Relaxed structures: Mo2CrMn3

One point defect at a time was put into Mo2CrMn3: Mo-on-Cr antisite; Mo-on-Mn antisite; Mn-on-Mo antisite. The perfect cell has 24 atoms. Its lattice was held, and the atoms relaxed.

A neutral Mo-on-Cr antisite in Mo2CrMn3 (R-3m), 24-atom cell, relaxed in r2SCAN:
{"group": "R-3m", "cell": {"a": 9.476, "c": 11.406}, "sites": [["Cr", "9e", 0, 0.5, 0], ["Mn", "18g", 0, 0.2502, 0.5], ["Mn", "18h", 0.0853, 0.1705, 0.1719], ["Mo", "3a", 0, 0, 0], ["Mo", "6c", 0, 0, 0.376], ["Mo", "18h", 0.0035, 0.5017, 0.3737]]}

A neutral Mo-on-Cr antisite in Mo2CrMn3 (R-3m), 24-atom cell, relaxed in PBEsol:
{"group": "R-3m", "cell": {"a": 9.431, "c": 11.355}, "sites": [["Cr", "9e", 0, 0.5, 0], ["Mn", "18g", 0, 0.2501, 0.5], ["Mn", "18h", 0.085, 0.1701, 0.1718], ["Mo", "3a", 0, 0, 0], ["Mo", "6c", 0, 0, 0.3763], ["Mo", "18h", 0.0034, 0.5017, 0.3742]]}

A neutral Mo-on-Mn antisite in Mo2CrMn3 (R-3m), 24-atom cell, relaxed in r2SCAN:
{"group": "C2/m", "cell": {"a": 9.368, "b": 9.476, "c": 6.662, "beta": 90.94}, "sites": [["Cr", "4h", 0, 0.2502, 0.5], ["Cr", "4i", 0.2418, 0.5, 0.0008], ["Mn", "2b", 0, 0.5, 0], ["Mn", "4f", 0.25, 0.25, 0.5], ["Mn", "8j", 0.1247, 0.3744, 0.7506], ["Mn", "8j", 0.1283, 0.1277, 0.7435], ["Mo", "2a", 0, 0, 0], ["Mo", "4i", 0.1206, 0.5, 0.3752], ["Mo", "4i", 0.1274, 0, 0.3799], ["Mo", "8j", 0.1285, 0.2527, 0.129]]}

A neutral Mo-on-Mn antisite in Mo2CrMn3 (R-3m), 24-atom cell, relaxed in PBEsol:
{"group": "C2/m", "cell": {"a": 9.325, "b": 9.431, "c": 6.631, "beta": 90.92}, "sites": [["Cr", "4h", 0, 0.25, 0.5], ["Cr", "4i", 0.2422, 0.5, 0.0011], ["Mn", "2b", 0, 0.5, 0], ["Mn", "4f", 0.25, 0.25, 0.5], ["Mn", "8j", 0.1245, 0.3745, 0.7501], ["Mn", "8j", 0.1283, 0.1274, 0.744], ["Mo", "2a", 0, 0, 0], ["Mo", "4i", 0.1216, 0.5, 0.3757], ["Mo", "4i", 0.1277, 0, 0.38], ["Mo", "8j", 0.128, 0.253, 0.1283]]}

A neutral Mn-on-Mo antisite in Mo2CrMn3 (R-3m), 24-atom cell, spin-polarized, relaxed in r2SCAN (doubtful):
{"group": "R3m", "cell": {"a": 9.476, "c": 11.406}, "sites": [["Cr", "3a", 0, 0, 0.9984], ["Cr", "9b", 0.0023, 0.5011, 0.0001], ["Mn", "3a", 0, 0, 0.3759], ["Mn", "9b", 0.0823, 0.1646, 0.1676], ["Mn", "9b", 0.1662, 0.0831, 0.8325], ["Mn", "18c", 0, 0.2512, 0.4997], ["Mo", "3a", 0, 0, 0.6196], ["Mo", "9b", 0.002, 0.501, 0.3757], ["Mo", "9b", 0.167, 0.334, 0.9599]]}

A neutral Mn-on-Mo antisite in Mo2CrMn3 (R-3m), 24-atom cell, spin-polarized, relaxed in PBEsol:
{"group": "R3m", "cell": {"a": 9.431, "c": 11.355}, "sites": [["Cr", "3a", 0, 0, 0.9988], ["Cr", "9b", 0.0025, 0.5012, 0.0004], ["Mn", "3a", 0, 0, 0.374], ["Mn", "9b", 0.0823, 0.1647, 0.1686], ["Mn", "9b", 0.1657, 0.0828, 0.8334], ["Mn", "18c", 0.0855, 0.4185, 0.1658], ["Mo", "3a", 0, 0, 0.6218], ["Mo", "9b", 0.0004, 0.5002, 0.3743], ["Mo", "9b", 0.1687, 0.3375, 0.9601]]}
